Relaxed structures from a DFT study of Bi on Si's site in MoSi2 (P6222)

They can include metastable forms and reference structures, such as a clean host or a free molecule. Learned potentials proposed many of the starting structures, and made any amorphous part.

A periodic cell (BiMo24Si47, charge +1), relaxed in r2SCAN:
72
Lattice="0 -7.9397 -6.5772 0 -7.9397 6.5772 -9.1679 0 -6.5772" pbc="T T T"
Si -8.02 -8.604 -10.953
Mo -8.025 -9.924 -8.777
Si -5.711 -8.592 -8.771
Si -8.045 -7.295 -8.763
Mo -5.72 -5.953 -8.756
Si -7.989 -4.612 -8.751
Bi -9.164 -14.598 -6.578
Si -6.785 -13.145 -6.558
Mo -4.575 -11.895 -6.577
Mo -9.164 -11.836 -6.571
Si -6.867 -10.586 -6.578
Si -4.605 -9.252 -6.588
Mo -2.358 -7.989 -6.573
Mo -6.877 -7.943 -6.576
Si -4.587 -6.659 -6.582
Si -9.158 -6.647 -6.58
Si -6.878 -5.268 -6.577
Mo -4.591 -3.959 -6.572
Si -6.854 -2.669 -6.571
Si -5.702 -15.227 -4.375
Si -5.722 -12.55 -4.36
Si -7.999 -11.255 -4.375
Si -3.421 -11.253 -4.39
Mo -5.732 -9.921 -4.385
Mo -1.154 -9.923 -4.379
Si -8.04 -8.622 -4.424
Si -3.488 -8.604 -4.383
Si -5.718 -7.285 -4.393
Mo -3.443 -5.955 -4.391
Mo -8.018 -5.948 -4.406
Si -5.747 -4.617 -4.383
Si -1.166 -4.612 -4.374
Si -8.003 -3.319 -4.382
Si -3.425 -3.316 -4.386
Mo -5.726 -1.99 -4.382
Mo -7.972 -13.865 -4.315
Si -1.226 -7.344 -4.252
Mo -1.202 -13.868 -2.271
Si -7.954 -7.342 -2.332
Si -3.477 -15.229 -2.206
Si -3.442 -12.554 -2.218
Si -5.757 -11.255 -2.188
Si -1.182 -11.259 -2.201
Mo -8.018 -9.924 -2.2
Mo -3.441 -9.925 -2.198
Si -5.675 -8.602 -2.193
Si -1.124 -8.621 -2.153
Si -3.459 -7.287 -2.186
Mo -5.728 -5.954 -2.194
Mo -1.154 -5.948 -2.178
Si -7.998 -4.613 -2.202
Si -3.417 -4.618 -2.196
Si -5.755 -3.316 -2.195
Si -1.176 -3.32 -2.197
Mo -3.446 -1.993 -2.206
Si -2.395 -13.145 -0.022
Si -2.283 -10.586 -0.001
Si -4.573 -9.251 0.007
Si -0.006 -9.241 -0.003
Mo -6.804 -7.983 0.001
Mo -2.283 -7.943 0.005
Si -4.562 -6.657 0
Si -2.304 -5.266 -0.005
Mo 0 -3.975 0.005
Si -2.299 -2.67 -0.009
Si -0.012 -1.452 -0.003
Mo -1.149 -9.918 2.194
Si -3.453 -8.59 2.194
Si -1.133 -7.292 2.181
Mo -3.454 -5.949 2.17
Si -1.178 -4.611 2.175
Si -1.141 -8.603 4.372

A periodic cell (BiMo24Si47, charge -1), relaxed in r2SCAN:
72
Lattice="0 -7.9397 -6.5772 0 -7.9397 6.5772 -9.1679 0 -6.5772" pbc="T T T"
Si -8.018 -8.586 -10.964
Mo -8.005 -9.899 -8.776
Si -5.715 -8.569 -8.78
Si -8.051 -7.273 -8.768
Mo -5.721 -5.935 -8.755
Si -8.003 -4.593 -8.747
Bi -9.148 -14.601 -6.566
Mo -4.573 -11.886 -6.577
Si -6.865 -10.581 -6.577
Si -4.613 -9.229 -6.589
Mo -2.403 -7.959 -6.576
Mo -6.885 -7.94 -6.572
Si -9.163 -6.65 -6.577
Si -4.587 -6.65 -6.584
Si -6.879 -5.255 -6.58
Mo -4.591 -3.951 -6.567
Si -6.849 -2.659 -6.588
Si -6.77 -13.164 -6.542
Si -5.723 -15.197 -4.405
Si -5.737 -12.534 -4.357
Si -7.997 -11.25 -4.379
Si -3.418 -11.243 -4.391
Mo -5.721 -9.904 -4.382
Mo -1.145 -9.94 -4.37
Si -8.048 -8.616 -4.417
Si -3.482 -8.602 -4.389
Si -5.714 -7.279 -4.391
Mo -8.009 -5.941 -4.41
Mo -3.442 -5.942 -4.389
Si -5.746 -4.604 -4.385
Si -1.168 -4.604 -4.369
Si -8.001 -3.305 -4.378
Si -3.423 -3.305 -4.386
Mo -5.727 -1.977 -4.386
Mo -7.985 -13.803 -4.27
Si -1.226 -7.342 -4.25
Mo -1.19 -13.842 -2.286
Si -7.951 -7.345 -2.329
Si -3.477 -15.207 -2.203
Si -3.434 -12.541 -2.216
Si -1.179 -11.256 -2.198
Si -5.761 -11.248 -2.19
Mo -8.045 -9.941 -2.214
Mo -3.434 -9.923 -2.203
Si -5.669 -8.614 -2.197
Si -1.117 -8.619 -2.16
Si -3.455 -7.28 -2.184
Mo -5.718 -5.94 -2.198
Mo -1.183 -5.947 -2.159
Si -7.989 -4.603 -2.195
Si -3.422 -4.61 -2.193
Si -5.752 -3.303 -2.194
Si -1.185 -3.311 -2.196
Mo -3.454 -1.978 -2.207
Si -2.386 -13.147 -0.027
Mo -0.005 -11.813 -0.005
Si -2.28 -10.578 -0.005
Si -4.561 -9.24 0
Si -0.007 -9.224 -0.003
Mo -6.744 -8.004 -0.05
Mo -2.267 -7.935 0.012
Si -4.561 -6.663 -0.001
Si -2.312 -5.257 0.003
Mo -0.004 -3.969 0.006
Si -2.309 -2.651 -0.005
Si -0.002 -1.449 0
Mo -1.161 -9.905 2.195
Si -3.46 -8.57 2.193
Si -1.131 -7.284 2.193
Mo -3.467 -5.937 2.18
Si -1.179 -4.598 2.175
Si -1.141 -8.59 4.39

A periodic cell (BiMo24Si47, atomic moments summing to 0.8 μB), relaxed in r2SCAN:
72
Lattice="0 -7.9397 -6.5772 0 -7.9397 6.5772 -9.1679 0 -6.5772" pbc="T T T"
Si -8.016 -8.602 -10.96
Mo -8.01 -9.917 -8.777
Si -5.707 -8.586 -8.773
Si -8.044 -7.291 -8.767
Mo -5.717 -5.949 -8.756
Si -7.992 -4.611 -8.751
Bi -9.156 -14.606 -6.575
Si -6.777 -13.155 -6.554
Mo -4.571 -11.895 -6.575
Mo -9.165 -11.828 -6.573
Si -6.863 -10.587 -6.576
Si -4.605 -9.246 -6.586
Mo -2.38 -7.982 -6.571
Mo -6.877 -7.947 -6.575
Si -9.156 -6.654 -6.579
Si -4.583 -6.661 -6.582
Si -6.874 -5.268 -6.578
Mo -9.166 -3.978 -6.572
Mo -4.586 -3.96 -6.567
Si -6.848 -2.667 -6.577
Si -5.706 -15.219 -4.383
Si -5.726 -12.548 -4.358
Si -7.995 -11.26 -4.377
Si -3.415 -11.253 -4.389
Mo -5.723 -9.918 -4.382
Mo -1.145 -9.937 -4.374
Si -8.039 -8.625 -4.42
Si -3.483 -8.609 -4.384
Si -5.714 -7.287 -4.392
Mo -8.008 -5.95 -4.409
Mo -3.441 -5.953 -4.39
Si -5.742 -4.616 -4.383
Si -1.164 -4.614 -4.372
Si -7.998 -3.318 -4.38
Si -3.42 -3.316 -4.384
Mo -5.722 -1.988 -4.381
Mo -7.974 -13.844 -4.299
Si -1.226 -7.351 -4.25
Mo -1.19 -13.856 -2.279
Si -7.949 -7.349 -2.329
Si -3.47 -15.222 -2.201
Si -3.433 -12.552 -2.217
Si -5.755 -11.257 -2.187
Si -1.177 -11.261 -2.199
Mo -8.027 -9.94 -2.207
Mo -3.436 -9.929 -2.198
Si -5.67 -8.612 -2.192
Si -1.117 -8.626 -2.155
Si -3.455 -7.288 -2.185
Mo -5.72 -5.953 -2.194
Mo -1.165 -5.952 -2.169
Si -7.992 -4.614 -2.2
Si -3.416 -4.619 -2.193
Si -5.75 -3.315 -2.193
Si -1.176 -3.321 -2.196
Mo -3.446 -1.99 -2.205
Si -2.388 -13.152 -0.026
Si -2.278 -10.586 -0.003
Si -4.566 -9.251 0.006
Si -0.003 -9.238 -0.002
Mo -6.773 -7.995 -0.014
Mo -2.272 -7.944 0.01
Si -4.558 -6.665 0
Si -2.304 -5.266 0
Si -2.301 -2.666 -0.006
Si -0.005 -1.457 -0.002
Mo -1.152 -9.917 2.194
Si -3.452 -8.585 2.196
Si -1.128 -7.292 2.187
Mo -3.458 -5.949 2.175
Si -1.174 -4.609 2.175
Si -1.136 -8.602 4.382

A periodic cell (BiMo54Si107, atomic moments summing to 0.8 μB), relaxed in r2SCAN:
162
Lattice="0 0 13.1544 13.7519 0 0 6.876 11.9095 0" pbc="T T T"
Si 4.599 1.278 0.003
Bi 13.755 1.275 0.005
Si 2.395 2.726 0.029
Mo 4.598 3.974 0
Si 16.046 5.295 0.004
Si 4.584 6.631 0.001
Mo 16.043 7.936 0
Si 18.314 9.229 0.001
Si 11.482 10.592 0.005
Si 3.471 0.646 2.202
Si 8.036 0.644 2.192
Mo 5.736 1.983 2.193
Mo 10.31 1.982 2.189
Si 3.443 3.33 2.228
Si 8.002 3.316 2.194
Si 12.584 3.33 2.204
Si 5.756 4.616 2.199
Si 10.331 4.619 2.193
Si 14.928 4.627 2.201
Mo 3.444 5.957 2.202
Mo 8.023 5.951 2.191
Mo 12.601 5.958 2.201
Si 5.707 7.28 2.199
Si 10.3 7.286 2.195
Si 14.877 7.287 2.198
Si 8.05 8.578 2.199
Si 12.625 8.582 2.196
Si 17.209 8.576 2.201
Mo 5.729 9.905 2.212
Mo 10.322 9.91 2.203
Mo 14.892 9.914 2.198
Si 8.024 11.237 2.203
Si 17.136 11.233 2.192
Si 12.593 11.254 2.195
Si 12.525 0.581 2.333
Mo 1.198 2.016 2.286
Si 1.131 0.638 4.396
Si 5.716 0.645 4.387
Si 10.29 0.639 4.392
Mo 3.463 1.986 4.402
Mo 8.025 1.979 4.382
Mo 12.594 1.983 4.404
Si 5.752 3.316 4.391
Si 10.331 3.32 4.384
Si 14.93 3.336 4.407
Si 3.428 4.624 4.399
Si 8.002 4.614 4.384
Si 12.587 4.618 4.388
Mo 5.734 5.95 4.389
Mo 10.313 5.95 4.383
Mo 14.901 5.955 4.39
Si 8.044 7.284 4.388
Si 12.628 7.289 4.387
Si 17.21 7.286 4.391
Si 5.709 8.57 4.389
Si 10.298 8.58 4.386
Si 14.878 8.581 4.389
Mo 8.026 9.916 4.39
Mo 12.61 9.92 4.389
Mo 17.186 9.916 4.389
Si 19.502 11.221 4.429
Si 10.342 11.258 4.387
Si 14.914 11.254 4.387
Si 4.592 1.295 6.577
Si 9.162 1.295 6.575
Si 13.752 1.29 6.575
Si 2.302 2.669 6.576
Si 6.877 2.664 6.576
Si 11.452 2.668 6.575
Mo 4.59 3.973 6.582
Mo 9.164 3.973 6.568
Mo 13.753 3.969 6.575
Si 6.877 5.266 6.576
Si 11.459 5.272 6.569
Si 16.046 5.272 6.582
Si 4.586 6.632 6.579
Si 9.169 6.632 6.573
Si 13.753 6.636 6.576
Mo 6.878 7.934 6.575
Mo 11.46 7.935 6.572
Mo 16.047 7.936 6.578
Si 9.173 9.233 6.572
Si 13.752 9.237 6.575
Si 18.333 9.232 6.58
Si 6.877 10.594 6.576
Si 11.464 10.605 6.575
Si 16.042 10.605 6.577
Mo 9.169 11.903 6.571
Mo 13.753 11.905 6.574
Mo 18.337 11.901 6.58
Si 12.576 3.335 8.745
Si 8.004 11.222 8.724
Si 3.465 0.64 8.76
Si 8.038 0.645 8.763
Si 12.623 0.639 8.756
Mo 1.155 1.983 8.751
Mo 5.729 1.978 8.771
Mo 10.292 1.985 8.753
Si 3.424 3.319 8.768
Si 8.002 3.315 8.761
Si 5.752 4.613 8.768
Si 10.326 4.624 8.754
Si 14.918 4.62 8.765
Mo 8.021 5.949 8.766
Mo 3.44 5.95 8.771
Mo 12.604 5.956 8.764
Si 5.71 7.282 8.765
Si 10.297 7.285 8.761
Si 14.878 7.289 8.765
Si 8.044 8.57 8.764
Si 12.628 8.582 8.762
Si 17.209 8.58 8.766
Mo 5.729 9.917 8.765
Mo 10.319 9.915 8.767
Mo 14.896 9.919 8.765
Si 12.592 11.253 8.764
Si 17.165 11.256 8.764
Si 1.227 0.582 10.822
Si 10.279 0.644 10.947
Mo 12.557 2.013 10.876
Si 10.31 3.331 10.926
Si 14.925 3.331 10.95
Mo 8.023 9.907 10.944
Si 19.483 11.239 10.948
Si 5.718 0.644 10.959
Mo 3.444 1.984 10.963
Mo 8.018 1.982 10.959
Si 5.752 3.316 10.958
Si 3.423 4.618 10.96
Si 7.996 4.615 10.954
Si 12.579 4.628 10.951
Mo 5.73 5.95 10.963
Mo 10.309 5.956 10.954
Mo 14.906 5.961 10.952
Si 8.046 7.28 10.954
Si 12.63 7.289 10.954
Si 17.207 7.286 10.958
Si 5.705 8.577 10.952
Si 10.297 8.575 10.951
Si 14.881 8.582 10.956
Mo 12.614 9.915 10.956
Mo 17.184 9.911 10.95
Si 10.371 11.235 10.959
Si 14.913 11.254 10.955
Si 9.152 1.28 13.148
Si 11.362 2.729 13.127
Mo 9.159 3.975 13.148
Mo 13.749 4.051 13.148
Si 11.459 5.297 13.148
Mo 11.461 7.936 13.148
Si 16.025 10.592 13.146
Mo 9.256 11.85 13.142
Si 6.877 2.663 13.153
Si 6.877 5.263 13.153
Si 9.17 6.631 13.152
Si 13.753 6.648 13.152
Mo 6.877 7.92 13.151
Si 9.191 9.229 13.151
Si 13.752 9.236 13.153
Si 6.876 10.438 13.153
Mo 13.753 11.902 13.15
Mo 18.252 11.857 13.151

A periodic cell (BiMo54Si107, charge +1), relaxed in r2SCAN:
162
Lattice="0 0 13.1544 13.7519 0 0 6.876 11.9095 0" pbc="T T T"
Si 4.601 1.285 0.005
Si 2.393 2.74 0.026
Si 6.876 2.671 0
Mo 4.598 3.979 0.002
Mo 13.753 4.044 0
Si 6.876 5.268 0
Si 16.047 5.3 0.004
Si 4.584 6.638 -0.001
Si 9.168 6.639 0.001
Si 13.752 6.651 0
Mo 6.876 7.928 -0.001
Mo 16.043 7.94 0.002
Si 9.189 9.232 0.002
Si 13.752 9.238 0
Si 18.315 9.232 -0.001
Si 6.874 10.448 -0.001
Si 11.48 10.594 0.009
Mo 9.239 11.859 0
Mo 13.752 11.906 -0.001
Si 3.477 0.647 2.211
Si 8.037 0.65 2.194
Mo 5.737 1.984 2.194
Mo 10.312 1.985 2.188
Si 3.448 3.333 2.226
Si 8.001 3.321 2.194
Si 12.581 3.335 2.206
Si 5.759 4.621 2.198
Si 10.331 4.624 2.193
Si 14.928 4.635 2.203
Mo 3.445 5.961 2.198
Mo 8.023 5.954 2.193
Mo 12.603 5.962 2.202
Si 5.709 7.283 2.196
Si 10.299 7.289 2.196
Si 14.876 7.293 2.198
Si 8.049 8.582 2.2
Si 12.625 8.588 2.198
Si 17.207 8.582 2.201
Mo 5.727 9.917 2.206
Mo 10.323 9.915 2.206
Mo 14.895 9.92 2.197
Si 8.023 11.241 2.205
Si 17.134 11.241 2.195
Si 12.594 11.256 2.199
Si 12.525 0.587 2.332
Mo 1.2 2.011 2.268
Si 1.131 0.643 4.397
Si 10.289 0.647 4.392
Si 5.714 0.651 4.39
Mo 3.459 1.99 4.402
Mo 8.022 1.984 4.383
Mo 12.599 1.988 4.399
Si 5.752 3.319 4.391
Si 10.33 3.322 4.384
Si 14.932 3.338 4.406
Si 3.425 4.629 4.398
Si 8.001 4.619 4.385
Si 12.587 4.624 4.389
Mo 5.733 5.954 4.386
Mo 10.312 5.954 4.383
Mo 14.901 5.96 4.39
Si 8.043 7.285 4.388
Si 12.627 7.292 4.388
Si 17.209 7.29 4.39
Si 5.708 8.577 4.388
Si 10.296 8.584 4.388
Si 14.877 8.589 4.389
Mo 8.021 9.92 4.388
Mo 12.608 9.925 4.389
Mo 17.187 9.922 4.389
Si 19.502 11.225 4.429
Si 10.342 11.258 4.391
Si 14.914 11.257 4.387
Mo 6.876 -0.001 6.576
Si 4.59 1.298 6.58
Si 9.162 1.298 6.575
Si 13.752 1.298 6.577
Si 2.298 2.673 6.58
Si 6.876 2.669 6.577
Si 11.453 2.673 6.575
Mo 4.587 3.971 6.581
Mo 9.165 3.972 6.57
Mo 13.752 3.974 6.577
Si 6.876 5.268 6.577
Si 11.459 5.273 6.572
Si 16.045 5.273 6.583
Si 4.585 6.634 6.58
Si 9.167 6.634 6.575
Si 13.752 6.64 6.578
Mo 6.876 7.935 6.576
Mo 11.459 7.938 6.574
Mo 16.045 7.937 6.578
Si 9.171 9.233 6.574
Si 13.752 9.238 6.578
Si 18.333 9.233 6.581
Si 6.876 10.595 6.577
Si 11.463 10.607 6.578
Si 16.041 10.607 6.577
Mo 9.169 11.904 6.574
Mo 18.335 11.904 6.577
Si 12.572 3.336 8.75
Si 8.003 11.225 8.724
Si 3.463 0.647 8.762
Si 12.621 0.644 8.758
Si 8.038 0.651 8.764
Mo 1.154 1.988 8.756
Mo 5.729 1.984 8.773
Mo 10.292 1.99 8.752
Si 3.422 3.321 8.77
Si 8.001 3.319 8.763
Si 5.75 4.619 8.769
Si 10.326 4.629 8.756
Si 14.917 4.624 8.765
Mo 3.44 5.954 8.773
Mo 8.019 5.954 8.77
Mo 12.603 5.959 8.766
Si 5.709 7.285 8.766
Si 10.295 7.289 8.764
Si 14.877 7.292 8.767
Si 8.044 8.577 8.766
Si 12.627 8.588 8.765
Si 17.208 8.584 8.766
Mo 5.731 9.919 8.766
Mo 10.317 9.922 8.766
Mo 14.896 9.924 8.766
Si 12.591 11.257 8.767
Si 17.163 11.258 8.763
Si 1.226 0.587 10.821
Si 10.275 0.647 10.943
Mo 12.555 2.01 10.891
Si 10.305 3.332 10.928
Si 14.924 3.334 10.949
Mo 8.025 9.916 10.949
Mo 17.18 9.915 10.95
Si 19.481 11.242 10.947
Si 5.715 0.65 10.96
Mo 3.44 1.984 10.967
Mo 8.015 1.984 10.961
Si 5.751 3.321 10.96
Si 3.421 4.624 10.961
Si 7.993 4.621 10.956
Si 12.576 4.634 10.952
Mo 5.729 5.954 10.962
Mo 10.307 5.961 10.957
Mo 14.901 5.962 10.954
Si 8.044 7.283 10.958
Si 12.628 7.293 10.956
Si 17.206 7.289 10.958
Si 5.702 8.582 10.954
Si 10.296 8.582 10.954
Si 14.878 8.588 10.956
Mo 12.609 9.92 10.959
Si 10.37 11.241 10.959
Si 14.91 11.257 10.955
Si 9.151 1.285 13.15
Si 11.359 2.74 13.129
Si 16.023 10.594 13.145
Bi 13.75 1.281 13.153
Mo 9.154 3.979 13.15
Si 11.457 5.3 13.15
Mo 11.461 7.94 13.151
Mo 18.265 11.858 13.152

A periodic cell (BiMo24Si47, charge +1), relaxed in HSE06:
72
Lattice="0 -7.9397 -6.5772 0 -7.9397 6.5772 -9.1679 0 -6.5772" pbc="T T T"
Si -8.02 -8.604 -10.953
Mo -8.025 -9.924 -8.777
Si -5.711 -8.592 -8.771
Si -8.045 -7.295 -8.763
Mo -5.72 -5.953 -8.756
Si -7.989 -4.612 -8.751
Bi -9.164 -14.598 -6.578
Si -6.785 -13.145 -6.558
Mo -4.575 -11.895 -6.577
Mo -9.164 -11.836 -6.571
Si -6.867 -10.586 -6.578
Si -4.605 -9.252 -6.588
Mo -2.358 -7.989 -6.573
Mo -6.877 -7.943 -6.576
Si -4.587 -6.659 -6.582
Si -9.158 -6.647 -6.58
Si -6.878 -5.268 -6.577
Mo -4.591 -3.959 -6.572
Si -6.854 -2.669 -6.571
Si -5.702 -15.227 -4.375
Si -5.722 -12.55 -4.36
Si -7.999 -11.255 -4.375
Si -3.421 -11.253 -4.39
Mo -5.732 -9.921 -4.385
Mo -1.154 -9.923 -4.379
Si -8.04 -8.622 -4.424
Si -3.488 -8.604 -4.383
Si -5.718 -7.285 -4.393
Mo -3.443 -5.955 -4.391
Mo -8.018 -5.948 -4.406
Si -5.747 -4.617 -4.383
Si -1.166 -4.612 -4.374
Si -8.003 -3.319 -4.382
Si -3.425 -3.316 -4.386
Mo -5.726 -1.99 -4.382
Mo -7.972 -13.865 -4.315
Si -1.226 -7.344 -4.252
Mo -1.202 -13.868 -2.271
Si -7.954 -7.342 -2.332
Si -3.477 -15.229 -2.206
Si -3.442 -12.554 -2.218
Si -5.757 -11.255 -2.188
Si -1.182 -11.259 -2.201
Mo -8.018 -9.924 -2.2
Mo -3.441 -9.925 -2.198
Si -5.675 -8.602 -2.193
Si -1.124 -8.621 -2.153
Si -3.459 -7.287 -2.186
Mo -5.728 -5.954 -2.194
Mo -1.154 -5.948 -2.178
Si -7.998 -4.613 -2.202
Si -3.417 -4.618 -2.196
Si -5.755 -3.316 -2.195
Si -1.176 -3.32 -2.197
Mo -3.446 -1.993 -2.206
Si -2.395 -13.145 -0.022
Si -2.283 -10.586 -0.001
Si -4.573 -9.251 0.007
Si -0.006 -9.241 -0.003
Mo -6.804 -7.983 0.001
Mo -2.283 -7.943 0.005
Si -4.562 -6.657 0
Si -2.304 -5.266 -0.005
Mo 0 -3.975 0.005
Si -2.299 -2.67 -0.009
Si -0.012 -1.452 -0.003
Mo -1.149 -9.918 2.194
Si -3.453 -8.59 2.194
Si -1.133 -7.292 2.181
Mo -3.454 -5.949 2.17
Si -1.178 -4.611 2.175
Si -1.141 -8.603 4.372

A periodic cell (BiMo24Si47, net moment 1 μB), relaxed in HSE06:
72
Lattice="0 -7.9397 -6.5772 0 -7.9397 6.5772 -9.1679 0 -6.5772" pbc="T T T"
Si -8.014 -8.603 -10.959
Mo -8.012 -9.915 -8.777
Si -5.71 -8.586 -8.774
Si -8.043 -7.288 -8.767
Mo -5.714 -5.947 -8.752
Si -7.993 -4.609 -8.75
Bi -9.155 -14.604 -6.569
Si -6.778 -13.157 -6.554
Mo -4.575 -11.894 -6.577
Mo -9.164 -11.834 -6.576
Si -6.866 -10.585 -6.577
Si -4.604 -9.246 -6.588
Mo -2.378 -7.976 -6.578
Mo -6.881 -7.947 -6.574
Si -9.159 -6.653 -6.578
Si -4.584 -6.66 -6.582
Si -6.875 -5.267 -6.577
Mo -4.586 -3.96 -6.569
Si -6.848 -2.666 -6.578
Si -5.707 -15.218 -4.385
Si -5.726 -12.55 -4.358
Si -7.995 -11.258 -4.377
Si -3.417 -11.253 -4.39
Mo -5.723 -9.918 -4.382
Mo -1.143 -9.937 -4.374
Si -8.04 -8.626 -4.418
Si -3.481 -8.609 -4.387
Si -5.713 -7.287 -4.391
Mo -8.007 -5.954 -4.403
Mo -3.437 -5.954 -4.388
Si -5.74 -4.617 -4.383
Si -1.163 -4.612 -4.371
Si -7.997 -3.317 -4.38
Si -3.421 -3.315 -4.385
Mo -5.72 -1.991 -4.38
Mo -7.975 -13.836 -4.292
Si -1.222 -7.348 -4.254
Mo -1.188 -13.861 -2.276
Si -7.95 -7.348 -2.324
Si -3.473 -15.224 -2.204
Si -3.433 -12.552 -2.217
Si -5.754 -11.256 -2.188
Si -1.175 -11.262 -2.198
Mo -8.03 -9.938 -2.208
Mo -3.433 -9.928 -2.199
Si -5.671 -8.613 -2.191
Si -1.118 -8.625 -2.157
Si -3.454 -7.289 -2.186
Mo -5.721 -5.952 -2.194
Mo -1.166 -5.955 -2.17
Si -7.992 -4.611 -2.199
Si -3.417 -4.618 -2.193
Si -5.749 -3.314 -2.194
Si -1.177 -3.322 -2.197
Mo -3.446 -1.992 -2.206
Si -2.384 -13.153 -0.022
Si -2.278 -10.586 -0.002
Si -4.565 -9.254 0.005
Si -0.004 -9.242 -0.002
Mo -6.767 -8.003 -0.019
Mo -2.275 -7.945 0.007
Si -4.561 -6.664 0.002
Si -2.304 -5.266 -0.001
Mo 0 -3.972 0.006
Si -2.304 -2.663 -0.008
Si -0.003 -1.456 -0.002
Mo -1.151 -9.915 2.197
Si -3.452 -8.587 2.194
Si -1.13 -7.292 2.188
Mo -3.455 -5.949 2.177
Si -1.174 -4.611 2.177
Si -1.139 -8.606 4.381

A periodic cell (BiMo24Si47, charge -1), relaxed in HSE06:
72
Lattice="0 -7.9397 -6.5772 0 -7.9397 6.5772 -9.1679 0 -6.5772" pbc="T T T"
Si -8.014 -8.588 -10.964
Mo -8.012 -9.902 -8.779
Si -5.72 -8.567 -8.785
Si -8.053 -7.268 -8.765
Mo -5.719 -5.933 -8.749
Si -8.008 -4.583 -8.743
Mo -4.578 -11.881 -6.577
Si -6.868 -10.576 -6.578
Si -4.607 -9.23 -6.591
Mo -6.886 -7.937 -6.573
Mo -2.383 -7.949 -6.594
Si -4.585 -6.648 -6.584
Si -6.879 -5.253 -6.578
Si -6.845 -2.657 -6.593
Si -9.156 -1.452 -6.582
Bi -9.127 -14.603 -6.549
Si -6.77 -13.171 -6.533
Si -5.741 -15.193 -4.427
Si -5.745 -12.54 -4.356
Si -7.995 -11.245 -4.376
Si -3.424 -11.244 -4.393
Mo -5.719 -9.899 -4.38
Mo -1.148 -9.933 -4.376
Si -8.051 -8.613 -4.416
Si -3.48 -8.597 -4.393
Si -5.716 -7.277 -4.39
Mo -8.013 -5.942 -4.402
Mo -3.438 -5.942 -4.39
Si -5.745 -4.604 -4.384
Si -1.167 -4.597 -4.363
Si -8.003 -3.302 -4.382
Si -3.425 -3.303 -4.383
Mo -5.728 -1.979 -4.378
Mo -7.993 -13.774 -4.237
Si -1.218 -7.331 -4.248
Mo -1.185 -13.862 -2.272
Si -7.95 -7.345 -2.323
Si -3.486 -15.215 -2.211
Si -3.436 -12.544 -2.214
Si -1.175 -11.258 -2.197
Si -5.759 -11.247 -2.193
Mo -8.056 -9.936 -2.223
Mo -3.423 -9.925 -2.207
Si -5.663 -8.617 -2.201
Si -1.119 -8.619 -2.162
Si -3.452 -7.279 -2.184
Mo -1.192 -5.95 -2.152
Mo -5.715 -5.939 -2.196
Si -7.987 -4.603 -2.194
Si -3.426 -4.609 -2.191
Si -5.75 -3.301 -2.193
Si -1.184 -3.31 -2.198
Mo -3.455 -1.979 -2.204
Mo -6.729 -8.032 -0.093
Si -2.373 -13.153 -0.018
Mo -4.586 -11.889 0.011
Mo 0 -11.819 -0.006
Si -2.281 -10.579 -0.004
Si -4.559 -9.245 -0.004
Si -0.007 -9.231 -0.005
Mo -2.272 -7.941 0.012
Si -4.572 -6.668 0
Si -0.001 -6.649 0.001
Si -2.315 -5.261 0.003
Mo -0.007 -3.964 0.007
Si -2.314 -2.651 -0.013
Mo -1.163 -9.903 2.193
Si -3.465 -8.573 2.191
Si -1.134 -7.285 2.195
Mo -3.465 -5.938 2.184
Si -1.185 -4.601 2.181
Si -1.144 -8.598 4.388

A periodic cell (BiMo24Si47, charge +1), relaxed in DD-RSH-CAM:
72
Lattice="0 -7.9397 -6.5772 0 -7.9397 6.5772 -9.1679 0 -6.5772" pbc="T T T"
Si -8.02 -8.604 -10.953
Mo -8.025 -9.924 -8.777
Si -5.711 -8.592 -8.771
Si -8.045 -7.295 -8.763
Mo -5.72 -5.953 -8.756
Si -7.989 -4.612 -8.751
Bi -9.164 -14.598 -6.578
Si -6.785 -13.145 -6.558
Mo -4.575 -11.895 -6.577
Mo -9.164 -11.836 -6.571
Si -6.867 -10.586 -6.578
Si -4.605 -9.252 -6.588
Mo -2.358 -7.989 -6.573
Mo -6.877 -7.943 -6.576
Si -4.587 -6.659 -6.582
Si -9.158 -6.647 -6.58
Si -6.878 -5.268 -6.577
Mo -4.591 -3.959 -6.572
Si -6.854 -2.669 -6.571
Si -5.702 -15.227 -4.375
Si -5.722 -12.55 -4.36
Si -7.999 -11.255 -4.375
Si -3.421 -11.253 -4.39
Mo -5.732 -9.921 -4.385
Mo -1.154 -9.923 -4.379
Si -8.04 -8.622 -4.424
Si -3.488 -8.604 -4.383
Si -5.718 -7.285 -4.393
Mo -3.443 -5.955 -4.391
Mo -8.018 -5.948 -4.406
Si -5.747 -4.617 -4.383
Si -1.166 -4.612 -4.374
Si -8.003 -3.319 -4.382
Si -3.425 -3.316 -4.386
Mo -5.726 -1.99 -4.382
Mo -7.972 -13.865 -4.315
Si -1.226 -7.344 -4.252
Mo -1.202 -13.868 -2.271
Si -7.954 -7.342 -2.332
Si -3.477 -15.229 -2.206
Si -3.442 -12.554 -2.218
Si -5.757 -11.255 -2.188
Si -1.182 -11.259 -2.201
Mo -8.018 -9.924 -2.2
Mo -3.441 -9.925 -2.198
Si -5.675 -8.602 -2.193
Si -1.124 -8.621 -2.153
Si -3.459 -7.287 -2.186
Mo -5.728 -5.954 -2.194
Mo -1.154 -5.948 -2.178
Si -7.998 -4.613 -2.202
Si -3.417 -4.618 -2.196
Si -5.755 -3.316 -2.195
Si -1.176 -3.32 -2.197
Mo -3.446 -1.993 -2.206
Si -2.395 -13.145 -0.022
Si -2.283 -10.586 -0.001
Si -4.573 -9.251 0.007
Si -0.006 -9.241 -0.003
Mo -6.804 -7.983 0.001
Mo -2.283 -7.943 0.005
Si -4.562 -6.657 0
Si -2.304 -5.266 -0.005
Mo 0 -3.975 0.005
Si -2.299 -2.67 -0.009
Si -0.012 -1.452 -0.003
Mo -1.149 -9.918 2.194
Si -3.453 -8.59 2.194
Si -1.133 -7.292 2.181
Mo -3.454 -5.949 2.17
Si -1.178 -4.611 2.175
Si -1.141 -8.603 4.372
